Relaxed structures: BaCo2Ga5

Films of BaCo2Ga5 with (100) faces were cut to different thicknesses. Each has the bulk's composition, and bare surfaces. Indices refer to the conventional cell of the ordered crystal (Immm). The in-plane lattice was held at the bulk's, and all atoms relaxed.

BaCo2Ga5 (Immm), relaxed in r2SCAN+rVV10:
{"group": "Immm", "cell": {"a": 4.062, "b": 6.864, "c": 10.483}, "sites": [["Ba", "2a", 0, 0, 0], ["Co", "4j", 0, 0.5, 0.2146], ["Ga", "2d", 0, 0.5, 0], ["Ga", "8l", 0, 0.1908, 0.322]]}

The (100) surface of BaCo2Ga5 (Immm), 4.0 Å film, relaxed in r2SCAN:
16
Lattice="6.8803 0 0 0 10.6038 0 0 0 15.0197" pbc="T T F"
Ba 3.44 5.302 5.856
Ga 1.623 1.454 6.624
Ga 5.258 1.454 6.624
Ga 1.623 9.15 6.624
Ga 5.258 9.15 6.624
Ga 0 5.302 6.955
Co 0 2.989 7.221
Co 0 7.615 7.221
Co 3.44 2.313 7.799
Co 3.44 8.291 7.799
Ga 3.44 0 8.065
Ga 1.818 3.848 8.396
Ga 5.063 3.848 8.396
Ga 1.818 6.756 8.396
Ga 5.063 6.756 8.396
Ba 0 0 9.164

The (100) surface of BaCo2Ga5 (Immm), 4.0 Å film, relaxed in PBEsol:
16
Lattice="6.8676 0 0 0 10.3265 0 0 0 15.0197" pbc="T T F"
Ba 3.434 5.163 5.975
Ga 1.687 1.403 6.576
Ga 5.181 1.403 6.576
Ga 1.687 8.924 6.576
Ga 5.181 8.924 6.576
Ga 0 5.163 6.844
Co 0 2.869 7.17
Co 0 7.458 7.17
Co 3.434 2.294 7.849
Co 3.434 8.032 7.849
Ga 3.434 0 8.176
Ga 1.747 3.761 8.444
Ga 5.121 3.761 8.444
Ga 1.747 6.566 8.444
Ga 5.121 6.566 8.444
Ba 0 0 9.045

The (100) surface of BaCo2Ga5 (Immm), 4.0 Å film, relaxed in r2SCAN+rVV10:
16
Lattice="6.8639 0 0 0 10.4828 0 0 0 15.0197" pbc="T T F"
Ba 3.432 5.241 5.87
Ga 1.64 1.426 6.605
Ga 5.224 1.426 6.605
Ga 1.64 9.056 6.605
Ga 5.224 9.056 6.605
Ga 0 5.241 6.923
Co 0 2.938 7.206
Co 0 7.545 7.206
Co 3.432 2.303 7.814
Co 3.432 8.179 7.814
Ga 3.432 0 8.097
Ga 1.792 3.815 8.414
Ga 5.072 3.815 8.414
Ga 1.792 6.668 8.414
Ga 5.072 6.668 8.414
Ba 0 0 9.15

The (100) surface of BaCo2Ga5 (Immm), 6.1 Å film, relaxed in r2SCAN:
24
Lattice="6.8803 0 0 0 10.6038 0 0 0 17.0395" pbc="T T F"
Ba 3.44 5.302 6.036
Ga 0 5.302 6.513
Ga 2.063 2.124 6.601
Ga 4.818 2.124 6.601
Ga 2.063 8.48 6.601
Ga 4.818 8.48 6.601
Co 0 3.051 6.936
Co 0 7.552 6.936
Ba 0 0 8.52
Ga 3.44 0 8.52
Co 3.44 2.257 8.52
Ga 1.556 3.961 8.52
Ga 5.324 3.961 8.52
Ga 1.556 6.643 8.52
Ga 5.324 6.643 8.52
Co 3.44 8.347 8.52
Co 0 3.051 10.104
Co 0 7.552 10.104
Ga 2.063 2.124 10.439
Ga 4.818 2.124 10.439
Ga 2.063 8.48 10.439
Ga 4.818 8.48 10.439
Ga 0 5.302 10.526
Ba 3.44 5.302 11.003

The (100) surface of BaCo2Ga5 (Immm), 6.1 Å film, relaxed in PBEsol:
24
Lattice="6.8676 0 0 0 10.3265 0 0 0 17.0395" pbc="T T F"
Ba 3.434 5.163 6.138
Ga 0 5.163 6.516
Ga 2.045 1.823 6.63
Ga 4.822 1.823 6.63
Ga 2.045 8.504 6.63
Ga 4.822 8.504 6.63
Co 0 2.893 6.931
Co 0 7.433 6.931
Ba 0 0 8.52
Ga 3.434 0 8.52
Co 3.434 2.319 8.52
Ga 1.518 3.814 8.52
Ga 5.35 3.814 8.52
Ga 1.518 6.513 8.52
Ga 5.35 6.513 8.52
Co 3.434 8.008 8.52
Co 0 2.893 10.108
Co 0 7.433 10.108
Ga 2.045 1.823 10.409
Ga 4.822 1.823 10.409
Ga 2.045 8.504 10.409
Ga 4.822 8.504 10.409
Ga 0 5.163 10.523
Ba 3.434 5.163 10.901

The (100) surface of BaCo2Ga5 (Immm), 6.1 Å film, relaxed in r2SCAN+rVV10:
24
Lattice="6.8639 0 0 0 10.4828 0 0 0 17.0395" pbc="T T F"
Ba 3.432 5.241 6.042
Ga 0 5.241 6.524
Ga 2.065 2.062 6.593
Ga 4.799 2.062 6.593
Ga 2.065 8.421 6.593
Ga 4.799 8.421 6.593
Co 0 2.986 6.94
Co 0 7.496 6.94
Ba 0 0 8.52
Ga 3.432 0 8.52
Co 3.432 2.256 8.52
Ga 1.547 3.907 8.52
Ga 5.317 3.907 8.52
Ga 1.547 6.576 8.52
Ga 5.317 6.576 8.52
Co 3.432 8.227 8.52
Co 0 2.986 10.099
Co 0 7.496 10.099
Ga 2.065 2.062 10.446
Ga 4.799 2.062 10.446
Ga 2.065 8.421 10.446
Ga 4.799 8.421 10.446
Ga 0 5.241 10.516
Ba 3.432 5.241 10.998

The (100) surface of BaCo2Ga5 (Immm), 8.1 Å film, relaxed in r2SCAN:
32
Lattice="6.8803 0 0 0 10.6038 0 0 0 19.0592" pbc="T T F"
Ba 3.44 5.302 6.169
Ga 2.139 2.168 6.622
Ga 4.741 2.168 6.622
Ga 0 5.302 6.622
Ga 2.139 8.436 6.622
Ga 4.741 8.436 6.622
Co 0 3.06 6.89
Co 0 7.543 6.89
Ba 0 0 8.122
Ga 3.44 0 8.517
Ga 1.46 3.806 8.644
Ga 5.42 3.806 8.644
Ga 1.46 6.798 8.644
Ga 5.42 6.798 8.644
Co 3.44 2.36 8.663
Co 3.44 8.244 8.663
Ga 1.98 1.496 10.415
Ga 4.9 1.496 10.415
Co 0 2.942 10.396
Co 0 7.662 10.396
Ga 1.98 9.108 10.415
Ga 4.9 9.108 10.415
Ga 0 5.302 10.542
Ba 3.44 5.302 10.937
Co 3.44 2.242 12.169
Co 3.44 8.362 12.169
Ga 3.44 0 12.438
Ga 1.301 3.134 12.437
Ga 5.579 3.134 12.437
Ga 1.301 7.47 12.437
Ga 5.579 7.47 12.437
Ba 0 0 12.89

The (100) surface of BaCo2Ga5 (Immm), 8.1 Å film, relaxed in PBEsol:
32
Lattice="6.8676 0 0 0 10.3265 0 0 0 19.0592" pbc="T T F"
Ba 3.434 5.163 6.241
Ga 0 5.163 6.583
Ga 2.141 2.034 6.661
Ga 4.727 2.034 6.661
Ga 2.141 8.293 6.661
Ga 4.727 8.293 6.661
Co 0 2.931 6.957
Co 0 7.396 6.957
Ba 0 0 8.162
Ga 3.434 0 8.415
Co 3.434 2.347 8.732
Ga 1.467 3.748 8.657
Ga 5.401 3.748 8.657
Ga 1.467 6.579 8.657
Ga 5.401 6.579 8.657
Co 3.434 7.98 8.732
Co 0 2.816 10.327
Co 0 7.51 10.327
Ga 1.967 1.416 10.402
Ga 4.901 1.416 10.402
Ga 1.967 8.911 10.402
Ga 4.901 8.911 10.402
Ga 0 5.163 10.644
Ba 3.434 5.163 10.897
Co 3.434 2.233 12.103
Co 3.434 8.094 12.103
Ga 1.293 3.129 12.398
Ga 5.575 3.129 12.398
Ga 1.293 7.197 12.398
Ga 5.575 7.197 12.398
Ga 3.434 0 12.476
Ba 0 0 12.818

The (100) surface of BaCo2Ga5 (Immm), 8.1 Å film, relaxed in r2SCAN+rVV10:
32
Lattice="6.8639 0 0 0 10.4828 0 0 0 19.0592" pbc="T T F"
Ba 3.432 5.241 6.169
Ga 2.139 2.106 6.633
Ga 4.725 2.106 6.633
Ga 0 5.241 6.602
Ga 2.139 8.377 6.633
Ga 4.725 8.377 6.633
Co 0 3.001 6.888
Co 0 7.481 6.888
Ba 0 0 8.161
Ga 3.432 0 8.501
Ga 1.45 3.767 8.633
Ga 5.414 3.767 8.633
Ga 1.45 6.716 8.633
Ga 5.414 6.716 8.633
Co 3.432 2.35 8.682
Co 3.432 8.132 8.682
Ga 1.982 1.474 10.426
Ga 4.882 1.474 10.426
Co 0 2.891 10.378
Co 0 7.592 10.378
Ga 1.982 9.009 10.426
Ga 4.882 9.009 10.426
Ga 0 5.241 10.558
Ba 3.432 5.241 10.898
Co 3.432 2.24 12.171
Co 3.432 8.243 12.171
Ga 1.293 3.136 12.426
Ga 5.571 3.136 12.426
Ga 1.293 7.347 12.426
Ga 5.571 7.347 12.426
Ga 3.432 0 12.457
Ba 0 0 12.89

The (100) surface of BaCo2Ga5 (Immm), 10.1 Å film, relaxed in r2SCAN:
40
Lattice="6.8803 0 0 0 10.6038 0 0 0 21.079" pbc="T T F"
Ba 3.44 5.302 6.058
Ga 2.142 2.171 6.411
Ga 4.738 2.171 6.411
Ga 2.142 8.433 6.411
Ga 4.738 8.433 6.411
Ga 0 5.302 6.509
Co 0 3.055 6.58
Co 0 7.549 6.58
Ba 0 0 8.276
Co 3.44 2.258 8.502
Ga 1.32 3.383 8.539
Ga 5.56 3.383 8.539
Ga 1.32 7.221 8.539
Ga 5.56 7.221 8.539
Co 3.44 8.346 8.502
Ga 3.44 0 8.591
Ga 2.089 1.79 10.539
Ga 4.791 1.79 10.539
Co 0 3.052 10.539
Ga 0 5.302 10.539
Ba 3.44 5.302 10.539
Co 0 7.552 10.539
Ga 2.089 8.814 10.539
Ga 4.791 8.814 10.539
Ga 3.44 0 12.488
Ga 1.32 3.383 12.54
Ga 5.56 3.383 12.54
Ga 1.32 7.221 12.54
Ga 5.56 7.221 12.54
Co 3.44 2.258 12.577
Co 3.44 8.346 12.577
Ba 0 0 12.803
Co 0 3.055 14.499
Co 0 7.549 14.499
Ga 0 5.302 14.57
Ga 2.142 2.171 14.668
Ga 4.738 2.171 14.668
Ga 2.142 8.433 14.668
Ga 4.738 8.433 14.668
Ba 3.44 5.302 15.021

The (100) surface of BaCo2Ga5 (Immm), 10.1 Å film, relaxed in PBEsol:
40
Lattice="6.8676 0 0 0 10.3265 0 0 0 21.079" pbc="T T F"
Ba 3.434 5.163 6.266
Ga 0 5.163 6.538
Ga 2.117 1.937 6.57
Ga 4.751 1.937 6.57
Ga 2.117 8.39 6.57
Ga 4.751 8.39 6.57
Co 0 2.899 6.689
Co 0 7.427 6.689
Ba 0 0 8.374
Ga 3.434 0 8.586
Co 3.434 2.284 8.593
Ga 1.345 3.518 8.574
Ga 5.523 3.518 8.574
Ga 1.345 6.809 8.574
Ga 5.523 6.809 8.574
Co 3.434 8.043 8.593
Ga 2.062 1.668 10.539
Ga 4.806 1.668 10.539
Co 0 2.866 10.539
Ga 0 5.163 10.539
Ba 3.434 5.163 10.539
Co 0 7.461 10.539
Ga 2.062 8.658 10.539
Ga 4.806 8.658 10.539
Ga 3.434 0 12.493
Co 3.434 2.284 12.486
Ga 1.345 3.518 12.505
Ga 5.523 3.518 12.505
Ga 1.345 6.809 12.505
Ga 5.523 6.809 12.505
Co 3.434 8.043 12.486
Ba 0 0 12.705
Co 0 2.899 14.39
Co 0 7.427 14.39
Ga 2.117 1.937 14.509
Ga 4.751 1.937 14.509
Ga 0 5.163 14.541
Ga 2.117 8.39 14.509
Ga 4.751 8.39 14.509
Ba 3.434 5.163 14.813

The (100) surface of BaCo2Ga5 (Immm), 10.1 Å film, relaxed in r2SCAN+rVV10:
40
Lattice="6.8639 0 0 0 10.4828 0 0 0 21.079" pbc="T T F"
Ba 3.432 5.241 6.136
Ga 2.126 2.069 6.487
Ga 4.738 2.069 6.487
Ga 2.126 8.414 6.487
Ga 4.738 8.414 6.487
Co 0 2.992 6.617
Ga 0 5.241 6.57
Co 0 7.491 6.617
Ba 0 0 8.333
Co 3.432 2.263 8.528
Co 3.432 8.219 8.528
Ga 3.432 0 8.623
Ga 1.331 3.442 8.556
Ga 5.533 3.442 8.556
Ga 1.331 7.04 8.556
Ga 5.533 7.04 8.556
Ga 2.073 1.739 10.539
Ga 4.791 1.739 10.539
Co 0 2.972 10.539
Ga 0 5.241 10.539
Ba 3.432 5.241 10.539
Co 0 7.511 10.539
Ga 2.073 8.744 10.539
Ga 4.791 8.744 10.539
Ga 3.432 0 12.456
Ga 1.331 3.442 12.523
Ga 5.533 3.442 12.523
Ga 1.331 7.04 12.523
Ga 5.533 7.04 12.523
Co 3.432 2.263 12.551
Co 3.432 8.219 12.551
Ba 0 0 12.746
Co 0 2.992 14.462
Ga 0 5.241 14.509
Co 0 7.491 14.462
Ga 2.126 2.069 14.592
Ga 4.738 2.069 14.592
Ga 2.126 8.414 14.592
Ga 4.738 8.414 14.592
Ba 3.432 5.241 14.943
